Relaxed structures: ScTi3N4

In ScTi3N4, every Sc atom was replaced by Al, Ga, Y or In. Each began in the structure of ScTi3N4, and the atoms and the lattice relaxed within its symmetry.

Ti3AlN4 (Pm-3m), relaxed in PBE (VASP):
{"group": "Pm-3m", "cell": {"a": 4.221}, "sites": [["Al", "1b", 0.5, 0.5, 0.5], ["N", "1a", 0, 0, 0], ["N", "3c", 0, 0.5, 0.5], ["Ti", "3d", 0, 0, 0.5]]}

Ti3GaN4 (Pm-3m), held on the lattice of ScTi3N4, relaxed in PBE (VASP):
{"group": "Pm-3m", "cell": {"a": 4.311}, "sites": [["Ga", "1b", 0.5, 0.5, 0.5], ["N", "1a", 0, 0, 0], ["N", "3c", 0, 0.5, 0.5], ["Ti", "3d", 0, 0, 0.5]]}
